Relaxed structures: LiBO2

In LiBO2, every Li atom was replaced by Na or Ag. Each began in the structure of LiBO2, and the atoms and the lattice relaxed within its symmetry.

LiBO2 (I-42d), relaxed in r2SCAN (VASP):
{"group": "I-42d", "cell": {"a": 4.175, "c": 6.541}, "sites": [["B", "4b", 0, 0, 0.5], ["Li", "4a", 0, 0, 0], ["O", "8d", 0.1599, 0.75, 0.625]]}

LiBO2 (I-42d), relaxed in WC (GPAW):
{"group": "I-42d", "cell": {"a": 4.227, "c": 6.504}, "sites": [["B", "4b", 0, 0, 0.5], ["Li", "4a", 0, 0, 0], ["O", "8d", 0.1548, 0.75, 0.625]]}

LiBO2 (I-42d), relaxed in r2SCAN+D4 (VASP):
{"group": "I-42d", "cell": {"a": 4.164, "c": 6.531}, "sites": [["B", "4b", 0, 0, 0.5], ["Li", "4a", 0, 0, 0], ["O", "8d", 0.1607, 0.75, 0.625]]}

LiBO2 (I-42d), relaxed in LDA (SIESTA):
{"group": "I-42d", "cell": {"a": 4.162, "c": 6.419}, "sites": [["B", "4b", 0, 0, 0.5], ["Li", "4a", 0, 0, 0], ["O", "8d", 0.1613, 0.75, 0.625]]}

NaBO2 (I-42d), relaxed in PBEsol (Quantum ESPRESSO):
{"group": "I-42d", "cell": {"a": 4.605, "c": 6.388}, "sites": [["B", "4b", 0, 0, 0.5], ["Na", "4a", 0, 0, 0], ["O", "8d", 0.1119, 0.75, 0.625]]}

NaBO2 (I-42d), relaxed in LDA (SIESTA):
{"group": "I-42d", "cell": {"a": 4.57, "c": 6.288}, "sites": [["B", "4b", 0, 0, 0.5], ["Na", "4a", 0, 0, 0], ["O", "8d", 0.1162, 0.75, 0.625]]}

AgBO2 (I-42d), relaxed in r2SCAN (VASP):
{"group": "I-42d", "cell": {"a": 4.676, "c": 6.771}, "sites": [["Ag", "4a", 0, 0, 0], ["B", "4b", 0, 0, 0.5], ["O", "8d", 0.0894, 0.75, 0.625]]}

AgBO2 (I-42d), relaxed in PBEsol (Quantum ESPRESSO):
{"group": "I-42d", "cell": {"a": 4.64, "c": 6.767}, "sites": [["Ag", "4a", 0, 0, 0], ["B", "4b", 0, 0, 0.5], ["O", "8d", 0.0935, 0.75, 0.625]]}

AgBO2 (I-42d), relaxed in WC (GPAW):
{"group": "I-42d", "cell": {"a": 4.65, "c": 6.78}, "sites": [["Ag", "4a", 0, 0, 0], ["B", "4b", 0, 0, 0.5], ["O", "8d", 0.093, 0.75, 0.625]]}

AgBO2 (I-42d), relaxed in r2SCAN+D4 (VASP):
{"group": "I-42d", "cell": {"a": 4.664, "c": 6.75}, "sites": [["Ag", "4a", 0, 0, 0], ["B", "4b", 0, 0, 0.5], ["O", "8d", 0.09, 0.75, 0.625]]}

AgBO2 (I-42d), relaxed in LDA (SIESTA):
{"group": "I-42d", "cell": {"a": 4.618, "c": 6.711}, "sites": [["Ag", "4a", 0, 0, 0], ["B", "4b", 0, 0, 0.5], ["O", "8d", 0.0951, 0.75, 0.625]]}
